Relaxed structures: Cr2AlB

A uniaxial stress strained Cr2AlB along [11-20]. Positive strain is tensile. The atoms and the rest of the lattice relaxed, so that the only stress is the imposed one.

Cr2AlB (P63/mmc), relaxed in PBEsol (our DFT code):
{"group": "P6_3/mmc", "cell": {"a": 2.852, "c": 12.646}, "sites": [["Al", "2c", "1/3", "2/3", 0.25], ["B", "2a", 0, 0, 0], ["Cr", "4f", "1/3", "2/3", 0.5891]]}

Cr2AlB (P63/mmc), relaxed in r2SCAN+rVV10 (our DFT code):
{"group": "P6_3/mmc", "cell": {"a": 2.863, "c": 12.596}, "sites": [["Al", "2c", "1/3", "2/3", 0.25], ["B", "2a", 0, 0, 0], ["Cr", "4f", "1/3", "2/3", 0.5893]]}

Cr2AlB (P63/mmc), relaxed in HSE06 (our DFT code):
{"group": "P6_3/mmc", "cell": {"a": 2.901, "c": 12.13}, "sites": [["Al", "2c", "1/3", "2/3", 0.25], ["B", "2a", 0, 0, 0], ["Cr", "4f", "1/3", "2/3", 0.5928]]}

Cr2AlB (P63/mmc), relaxed in LDA (CP2K):
{"group": "P6_3/mmc", "cell": {"a": 2.826, "c": 12.502}, "sites": [["Al", "2c", "1/3", "2/3", 0.25], ["B", "2a", 0, 0, 0], ["Cr", "4f", "1/3", "2/3", 0.5894]]}

Cr2AlB (P63/mmc), -1.6% uniaxial strain along [11-20], relaxed in r2SCAN (our DFT code):
{"group": "Cmcm", "cell": {"a": 2.823, "b": 4.98, "c": 12.691}, "sites": [["Al", "4c", 0, 0.3376, 0.25], ["B", "4a", 0, 0, 0], ["Cr", "8f", 0, 0.3322, 0.5894]]}

Cr2AlB (P63/mmc), -1.6% uniaxial strain along [11-20], relaxed in PBEsol (our DFT code):
{"group": "Cmcm", "cell": {"a": 2.807, "b": 4.95, "c": 12.723}, "sites": [["Al", "4c", 0, 0.3375, 0.25], ["B", "4a", 0, 0, 0], ["Cr", "8f", 0, 0.332, 0.5894]]}

Cr2AlB (P63/mmc), -1.6% uniaxial strain along [11-20], relaxed in r2SCAN+rVV10 (our DFT code):
{"group": "Cmcm", "cell": {"a": 2.817, "b": 4.969, "c": 12.676}, "sites": [["Al", "4c", 0, 0.3377, 0.25], ["B", "4a", 0, 0, 0], ["Cr", "8f", 0, 0.3322, 0.5895]]}

Cr2AlB (P63/mmc), -1.6% uniaxial strain along [11-20], relaxed in HSE06 (our DFT code):
{"group": "Cmcm", "cell": {"a": 2.855, "b": 5.071, "c": 12.164}, "sites": [["Al", "4c", 0, 0.3397, 0.25], ["B", "4a", 0, 0, 0], ["Cr", "8f", 0, 0.3317, 0.5928]]}

Cr2AlB (P63/mmc), -1.6% uniaxial strain along [11-20], relaxed in LDA (CP2K):
{"group": "Cmcm", "cell": {"a": 2.78, "b": 4.903, "c": 12.579}, "sites": [["Al", "4c", 0, 0.3375, 0.25], ["B", "4a", 0, 0, 0], ["Cr", "8f", 0, 0.3319, 0.5897]]}

Cr2AlB (P63/mmc), -0.8% uniaxial strain along [11-20], relaxed in r2SCAN (our DFT code):
{"group": "Cmcm", "cell": {"a": 2.846, "b": 4.975, "c": 12.651}, "sites": [["Al", "4c", 0, 0.3355, 0.25], ["B", "4a", 0, 0, 0], ["Cr", "8f", 0, 0.3328, 0.5893]]}

Cr2AlB (P63/mmc), -0.8% uniaxial strain along [11-20], relaxed in PBEsol (our DFT code):
{"group": "Cmcm", "cell": {"a": 2.83, "b": 4.945, "c": 12.684}, "sites": [["Al", "4c", 0, 0.3354, 0.25], ["B", "4a", 0, 0, 0], ["Cr", "8f", 0, 0.3327, 0.5892]]}

Cr2AlB (P63/mmc), -0.8% uniaxial strain along [11-20], relaxed in r2SCAN+rVV10 (our DFT code):
{"group": "Cmcm", "cell": {"a": 2.84, "b": 4.964, "c": 12.636}, "sites": [["Al", "4c", 0, 0.3355, 0.25], ["B", "4a", 0, 0, 0], ["Cr", "8f", 0, 0.3328, 0.5894]]}

Cr2AlB (P63/mmc), -0.8% uniaxial strain along [11-20], relaxed in HSE06 (our DFT code):
{"group": "Cmcm", "cell": {"a": 2.878, "b": 5.055, "c": 12.139}, "sites": [["Al", "4c", 0, 0.3368, 0.25], ["B", "4a", 0, 0, 0], ["Cr", "8f", 0, 0.3324, 0.5928]]}

Cr2AlB (P63/mmc), -0.8% uniaxial strain along [11-20], relaxed in LDA (CP2K):
{"group": "Cmcm", "cell": {"a": 2.803, "b": 4.899, "c": 12.54}, "sites": [["Al", "4c", 0, 0.3354, 0.25], ["B", "4a", 0, 0, 0], ["Cr", "8f", 0, 0.3326, 0.5895]]}

Cr2AlB (P63/mmc), +0.8% uniaxial strain along [11-20], relaxed in r2SCAN (our DFT code):
{"group": "Cmcm", "cell": {"a": 2.892, "b": 4.965, "c": 12.572}, "sites": [["Al", "4c", 0, 0.3312, 0.75], ["B", "4a", 0, 0, 0], ["Cr", "8f", 0, 0.3339, 0.0891]]}

Cr2AlB (P63/mmc), +0.8% uniaxial strain along [11-20], relaxed in PBEsol (our DFT code):
{"group": "Cmcm", "cell": {"a": 2.875, "b": 4.936, "c": 12.608}, "sites": [["Al", "4c", 0, 0.3312, 0.75], ["B", "4a", 0, 0, 0], ["Cr", "8f", 0, 0.334, 0.0889]]}

Cr2AlB (P63/mmc), +0.8% uniaxial strain along [11-20], relaxed in r2SCAN+rVV10 (our DFT code):
{"group": "Cmcm", "cell": {"a": 2.886, "b": 4.954, "c": 12.557}, "sites": [["Al", "4c", 0, 0.3311, 0.75], ["B", "4a", 0, 0, 0], ["Cr", "8f", 0, 0.3339, 0.0893]]}

Cr2AlB (P63/mmc), +0.8% uniaxial strain along [11-20], relaxed in HSE06 (our DFT code):
{"group": "Cmcm", "cell": {"a": 2.924, "b": 4.995, "c": 12.112}, "sites": [["Al", "4c", 0, 0.3297, 0.75], ["B", "4a", 0, 0, 0], ["Cr", "8f", 0, 0.3342, 0.0927]]}

Cr2AlB (P63/mmc), +0.8% uniaxial strain along [11-20], relaxed in LDA (CP2K):
{"group": "Cmcm", "cell": {"a": 2.848, "b": 4.89, "c": 12.464}, "sites": [["Al", "4c", 0, 0.3313, 0.75], ["B", "4a", 0, 0, 0], ["Cr", "8f", 0, 0.334, 0.0893]]}

Cr2AlB (P63/mmc), +1.6% uniaxial strain along [11-20], relaxed in r2SCAN (our DFT code):
{"group": "Cmcm", "cell": {"a": 2.915, "b": 4.959, "c": 12.534}, "sites": [["Al", "4c", 0, 0.329, 0.75], ["B", "4a", 0, 0, 0], ["Cr", "8f", 0, 0.3345, 0.089]]}

Cr2AlB (P63/mmc), +1.6% uniaxial strain along [11-20], relaxed in PBEsol (our DFT code):
{"group": "Cmcm", "cell": {"a": 2.898, "b": 4.931, "c": 12.57}, "sites": [["Al", "4c", 0, 0.3291, 0.75], ["B", "4a", 0, 0, 0], ["Cr", "8f", 0, 0.3346, 0.0888]]}

Cr2AlB (P63/mmc), +1.6% uniaxial strain along [11-20], relaxed in r2SCAN+rVV10 (our DFT code):
{"group": "Cmcm", "cell": {"a": 2.909, "b": 4.948, "c": 12.519}, "sites": [["Al", "4c", 0, 0.3289, 0.75], ["B", "4a", 0, 0, 0], ["Cr", "8f", 0, 0.3345, 0.0892]]}

Cr2AlB (P63/mmc), +1.6% uniaxial strain along [11-20], relaxed in HSE06 (our DFT code):
{"group": "Cmcm", "cell": {"a": 2.947, "b": 4.984, "c": 12.081}, "sites": [["Al", "4c", 0, 0.3272, 0.75], ["B", "4a", 0, 0, 0], ["Cr", "8f", 0, 0.3348, 0.0927]]}

Cr2AlB (P63/mmc), +1.6% uniaxial strain along [11-20], relaxed in LDA (CP2K):
{"group": "Cmcm", "cell": {"a": 2.871, "b": 4.886, "c": 12.425}, "sites": [["Al", "4c", 0, 0.3292, 0.75], ["B", "4a", 0, 0, 0], ["Cr", "8f", 0, 0.3346, 0.0891]]}

Cr2AlB (P63/mmc), +1.6% uniaxial strain along [11-20], other dimensions held, relaxed in r2SCAN (our DFT code):
{"group": "Cmcm", "cell": {"a": 2.915, "b": 4.97, "c": 12.611}, "sites": [["Al", "4c", 0, 0.3296, 0.75], ["B", "4a", 0, 0, 0], ["Cr", "8f", 0, 0.3343, 0.0888]]}

Cr2AlB (P63/mmc), +1.6% uniaxial strain along [11-20], other dimensions held, relaxed in PBEsol (our DFT code):
{"group": "Cmcm", "cell": {"a": 2.898, "b": 4.94, "c": 12.646}, "sites": [["Al", "4c", 0, 0.3297, 0.75], ["B", "4a", 0, 0, 0], ["Cr", "8f", 0, 0.3344, 0.0885]]}

Cr2AlB (P63/mmc), +1.6% uniaxial strain along [11-20], other dimensions held, relaxed in r2SCAN+rVV10 (our DFT code):
{"group": "Cmcm", "cell": {"a": 2.909, "b": 4.959, "c": 12.596}, "sites": [["Al", "4c", 0, 0.3295, 0.75], ["B", "4a", 0, 0, 0], ["Cr", "8f", 0, 0.3343, 0.0889]]}

Cr2AlB (P63/mmc), +1.6% uniaxial strain along [11-20], other dimensions held, relaxed in HSE06 (our DFT code):
{"group": "Cmcm", "cell": {"a": 2.947, "b": 5.025, "c": 12.13}, "sites": [["Al", "4c", 0, 0.3296, 0.75], ["B", "4a", 0, 0, 0], ["Cr", "8f", 0, 0.3343, 0.0924]]}

Cr2AlB (P63/mmc), +1.6% uniaxial strain along [11-20], other dimensions held, relaxed in LDA (CP2K):
{"group": "Cmcm", "cell": {"a": 2.871, "b": 4.894, "c": 12.502}, "sites": [["Al", "4c", 0, 0.3297, 0.75], ["B", "4a", 0, 0, 0], ["Cr", "8f", 0, 0.3345, 0.0889]]}
